Cubic Cs2CdSnI6 from first principles

This crystal was modelled from Cs2CdSnCl6 (Fm-3m) by replacing Cl by I.

Structure relaxed by HSE06 in the program VASP. Also run on that structure: MS2 (GPAW). Relaxed separately: r2SCAN (VASP) and the machine-learned potential PET-OMat-S.

Computing times, on virtual CPUs of a shared Intel Xeon server
Method | k-points | One run
HSE06 (VASP) | 3×3×3 | not given
r2SCAN (VASP) | 4×4×4 | not given
MS2 (GPAW) | 4×4×4 | 11 min on 2 CPUs
r2SCANh (VASP) | 2×2×2 | not given
PET-OMat-S | n/a | under 1 s on 1 CPU
One run is the wall time to compute the 10-atom cell from scratch, at fixed geometry with those k-points, plus any analysis of its bands, orbitals and charges, which differs between methods. Semilocal runs correct the energies, forces and stresses of HSE06 (VASP) for a coarse k-mesh, and a single run's time leaves them out.

A machine-learned potential finds that this structure, once disturbed, distorts and gains at least 8 meV per atom. Spin-orbit coupling is left out of the properties listed below, though the crystal holds I. The formation energy's elemental references include the I2 molecule.

Property | Method and value
Band gap (eV) | HSE06 gives 1.15, r2SCAN gives 0.85, MS2 gives 0.67
Formation energy (eV/atom) | HSE06 gives −1.115, r2SCAN gives −1.234, PET-OMat-S gives −1.074
Volume per atom (Å³) | HSE06 gives 45.77, r2SCAN gives 45.45, PET-OMat-S gives 46.80
Bulk modulus (GPa) | PET-OMat-S gives 16
Harmonic-mean electron mass (m_e) | r2SCAN gives 0.197
Harmonic-mean hole mass (m_e) | r2SCAN gives 0.44

In HSE06 the gap is indirect.

At 0 K, PBEsol in the program VASP finds a vibration that is very soft or unstable.

The crystal is cubic (Fm-3m). Its primitive cell in POSCAR format:
Cs2CdSnI6
1.0
0 6.1169 6.1169
6.1169 0 6.1169
6.1169 6.1169 0
I Cd Sn Cs
6 1 1 2
Direct
0.7552 0.2448 0.2448
0.2448 0.7552 0.7552
0.2448 0.7552 0.2448
0.7552 0.2448 0.7552
0.2448 0.2448 0.7552
0.7552 0.7552 0.2448
0 0 0
0.5 0.5 0.5
0.25 0.25 0.25
0.75 0.75 0.75

Cd has 6 I at 2.99 Å; Sn has 6 I at 3.12 Å.